Relaxed structures: LaBi2O4I

One point defect at a time was put into LaBi2O4I: I vacancy; I-on-Bi antisite; Xe interstitial. The perfect cell has 32 atoms. Its lattice was held, and the atoms relaxed.

A neutral I vacancy in LaBi2O4I (P4/mmm), 32-atom cell, relaxed in r2SCAN:
{"group": "I4/mmm", "cell": {"a": 8.016, "c": 19.58}, "sites": [["Bi", "16m", 0.2496, 0.2496, 0.3799], ["I", "2b", 0, 0, 0.5], ["I", "4c", 0, 0.5, 0], ["La", "4d", 0, 0.5, 0.25], ["La", "4e", 0, 0, 0.25], ["O", "16n", 0, 0.2496, 0.1734], ["O", "16n", 0, 0.2497, 0.3276]]}

A neutral I vacancy in LaBi2O4I (P4/mmm), 32-atom cell, relaxed in PBEsol:
{"group": "I4/mmm", "cell": {"a": 7.972, "c": 19.187}, "sites": [["Bi", "16m", 0.2491, 0.2491, 0.3823], ["I", "2b", 0, 0, 0.5], ["I", "4c", 0, 0.5, 0], ["La", "4d", 0, 0.5, 0.25], ["La", "4e", 0, 0, 0.2495], ["O", "16n", 0, 0.2495, 0.3279], ["O", "16n", 0, 0.2497, 0.1723]]}

A neutral I-on-Bi antisite in LaBi2O4I (P4/mmm), 32-atom cell, relaxed in r2SCAN:
{"group": "I4mm", "cell": {"a": 8.016, "c": 19.58}, "sites": [["Bi", "2a", 0, 0, 0.1211], ["Bi", "2a", 0, 0, 0.6168], ["Bi", "2a", 0, 0, 0.8819], ["Bi", "4b", 0, 0.5, 0.1194], ["Bi", "4b", 0, 0.5, 0.3863], ["I", "2a", 0, 0, 0.3439], ["I", "8c", 0.2498, 0.2498, 0.0029], ["La", "8c", 0.2459, 0.2459, 0.7487], ["O", "8d", 0, 0.2479, 0.6728], ["O", "8d", 0, 0.251, 0.8284], ["O", "8d", 0, 0.2523, 0.1746], ["O", "8d", 0, 0.2606, 0.3288]]}

A neutral I-on-Bi antisite in LaBi2O4I (P4/mmm), 32-atom cell, relaxed in PBEsol:
{"group": "I4mm", "cell": {"a": 7.972, "c": 19.187}, "sites": [["Bi", "2a", 0, 0, 0.1191], ["Bi", "2a", 0, 0, 0.6144], ["Bi", "2a", 0, 0, 0.8841], ["Bi", "4b", 0, 0.5, 0.1173], ["Bi", "4b", 0, 0.5, 0.3889], ["I", "2a", 0, 0, 0.3453], ["I", "8c", 0.2495, 0.2495, 0.0026], ["La", "8c", 0.2459, 0.2459, 0.7487], ["O", "8d", 0, 0.2478, 0.6722], ["O", "8d", 0, 0.2513, 0.8291], ["O", "8d", 0, 0.2522, 0.1741], ["O", "8d", 0, 0.2608, 0.3295]]}

A neutral Xe interstitial in LaBi2O4I (P4/mmm), 32-atom cell, relaxed in r2SCAN:
{"group": "Imm2", "cell": {"a": 8.016, "b": 19.58, "c": 8.016}, "sites": [["Bi", "8e", 0.2402, 0.3739, 0.2791], ["Bi", "8e", 0.247, 0.3752, 0.7812], ["I", "2a", 0, 0, 0.3439], ["I", "2b", 0, 0.5, 0.029], ["I", "4c", 0.2034, 0.5, 0.5328], ["La", "4d", 0, 0.2471, 0.0264], ["La", "4d", 0, 0.2474, 0.5318], ["O", "4d", 0, 0.1715, 0.7798], ["O", "4d", 0, 0.1747, 0.2773], ["O", "4d", 0, 0.321, 0.2804], ["O", "4d", 0, 0.3216, 0.7781], ["O", "8e", 0.2478, 0.3242, 0.5268], ["O", "8e", 0.2481, 0.323, 0.0308], ["Xe", "2a", 0, 0, 0.7419]]}

A neutral Xe interstitial in LaBi2O4I (P4/mmm), 32-atom cell, relaxed in PBEsol:
{"group": "Imm2", "cell": {"a": 7.972, "b": 19.187, "c": 7.972}, "sites": [["Bi", "8e", 0.2393, 0.3753, 0.2782], ["Bi", "8e", 0.2463, 0.3765, 0.7821], ["I", "2a", 0, 0, 0.3445], ["I", "2b", 0, 0.5, 0.0276], ["I", "4c", 0.203, 0.5, 0.5328], ["La", "4d", 0, 0.2464, 0.0262], ["La", "4d", 0, 0.2473, 0.5319], ["O", "4d", 0, 0.1705, 0.7794], ["O", "4d", 0, 0.1743, 0.2777], ["O", "4d", 0, 0.3205, 0.28], ["O", "4d", 0, 0.3214, 0.7784], ["O", "8e", 0.2473, 0.3246, 0.5269], ["O", "8e", 0.2476, 0.323, 0.0308], ["Xe", "2a", 0, 0, 0.7428]]}
